Tetragonal Y2Mn2In from first principles

The starting structure is that of La2Ni2In (Pbam), with Ni replaced by Mn, and La replaced by Y.

VASP relaxed the atoms and the lattice in PBE, with PBE PAW potentials (Mn_pv, Y_sv, In_d), a 520 eV cutoff, Gaussian smearing of 0.1 eV and 4×4×7 k-points along the computed cell's own vectors. The spins are collinear and spin–orbit coupling is left out, so no moment has an orbital part. An atom's moment is the part within a sphere round it, so the atoms' moments needn't add up to the cell's. In a test, such moments on V to Ni lay typically 0.2 to 0.4 μB from measured ordered moments. In a test, a search of spin orders like the one below ended with antiparallel spins for three in four known antiferromagnets, and with parallel ones for seven in eight ferromagnets.

Computing times, on virtual CPUs of a shared Intel Xeon server
Method | k-points | Work | Runs | Total CPU time
PBE (VASP) | 4×4×7 | 1 cell of 10 atoms, relaxed | 7 | 9.4 h
A total includes any relaxation, mostly from another method's geometry, and further runs for band edges, spin states, other properties or references, whose cells and meshes can differ.

The PBE formation energy is against the pure elements, each relaxed by the same method, and has no fitted corrections. In a test on known compounds, such values lay typically 0.05 eV per atom from measured enthalpies, and over 0.18 in one case of ten. It doesn't show whether the crystal is stable against other compounds.

The crystal is tetragonal (P4/mbm). Its 10-atom cell in fractional coordinates:
a, b, c = 7.356, 7.356, 4.071 Å; α, β, γ = 90°, 90°, 90°
Mn 0.1207 0.3793 0
Mn 0.8793 0.6207 0
Mn 0.3793 0.8793 0
Mn 0.6207 0.1207 0
Y 0.6714 0.8286 0.5
Y 0.3286 0.1714 0.5
Y 0.8286 0.3286 0.5
Y 0.1714 0.6714 0.5
In 0.5 0.5 0
In 0 0 0

Spin moments in μB, in the same order of atoms:
PBE: 3.02 3.02 3.02 3.02 −0.30 −0.30 −0.30 −0.30 −0.09 −0.09

Net spin moment of the 10-atom cell: PBE gives 10.35 μB
Formation energy: PBE gives −0.050 eV/atom
Volume: PBE gives 22.03 Å³ per atom

In PBE the state given has parallel spins, and no gap or one of under 0.1 eV. Its spins started with sizes of 4 μB on Mn. The crystal was first relaxed from a start with parallel spins, and two other patterns of signs were then tried at that geometry. The first state is the one given. The nearest other had antiparallel spins that cancel, and lay 54 meV per atom of Mn above it. An order that wasn't tried may lie lower. The relaxation kept the symmetry of the atoms and their starting spins. Any distortions of under 0.02 Å were then averaged out. The crystal started in the space group Pbam and ended in P4/mbm.